Crystal record: MgFePd6 (P4/mmm)

The starting structure is a calculated one from the Alexandria database (agm005771331).

The geometry is from PBEsol (VASP, 450 eV cutoff) under symmetry constraints. Single-point runs followed with the hybrid HSE06 (VASP).

Computing times, on virtual CPUs of a shared AMD EPYC server
Method | k-points | One run
PBEsol (VASP) | 10×10×5 | not given
MVS (VASP) | 10×10×5 | not given
r2SCAN (VASP) | 10×10×5 | not given
HSE06 (VASP) | 8×8×4 | not given
PBEsol+DMFT (w2dynamics) | 10×10×4 | 16 min on 16 CPUs
One run is the wall time to compute the 8-atom cell from scratch, at fixed geometry with those k-points, plus any analysis of its bands, orbitals and charges, which differs between methods. HSE06 (VASP) takes its exact exchange from every second k-point along each axis. DMFT's k-points and times are for primitive cells, which can have fewer atoms, and one run covers its bands and all the iterations of its loop.

The orbital moments come from the runs for the magnetic anisotropy, which add spin-orbit coupling to each method's collinear density on a finer k-mesh than the one listed (in the first method, 17×17×9), with the spins along the crystal's main axis of symmetry. The element is Fe. Such a moment is a mean over its atoms, is positive along an atom's spin, and counts only what lies near the atom, in a way that differs between programs. In tests, PBEsol's were about right for Ni, but 25 to 40% below the measured ones for Fe and Co. HSE06 tends to make a metal's bands too wide and its moments too large, so a GGA is often nearer to measurement. Bulk MgFePd6 was computed with parallel spins. At its relaxed geometry under PBEsol, the lower of two antiparallel starts ends about 35 meV per magnetic atom higher, and no other order was tried.

The crystal is tetragonal (P4/mmm). Its primitive cell in JSON:
{"lattice_angstrom": [[-3.8656, 0.0, 0.0], [0.0, -3.8656, 0.0], [0.0, 0.0, 7.7093]], "species": ["Mg", "Fe", "Pd", "Pd", "Pd", "Pd", "Pd", "Pd"], "fractional": [[0.0, 0.0, 0.0], [0.0, 0.0, 0.5], [0.5, 0.5, 0.0], [0.5, 0.5, 0.5], [0.0, 0.5, 0.2586], [0.0, 0.5, 0.7414], [0.5, 0.0, 0.2586], [0.5, 0.0, 0.7414]]}

Property | PBEsol | HSE06
Formation energy (eV/atom) | −0.275 | n/a
Spin moment per atom (μB) | 0.51 | 0.61
Volume per atom (Å³) | 14.40 | n/a
Orbital moment of the most magnetic element (μB) | 0.059 | n/a

It has no band gap in PBEsol, and the states at the Fermi level are mainly Pd d. It has none in HSE06 either. Dynamical mean-field theory (PBEsol+DMFT in w2dynamics; U = 6.6 eV and J = 0.82 eV on Fe d; U = 5.1 eV and J = 0.7 eV on Pd d) describes the paramagnet at 600 K. Such results depend on U and J. The paramagnet is a metal whose carriers scatter strongly off the large moments of Fe, so no mass enhancement is given. It has unscreened d moments of up to 2.9 μB.

At 0 K, PBEsol finds no imaginary vibration at the zone centre.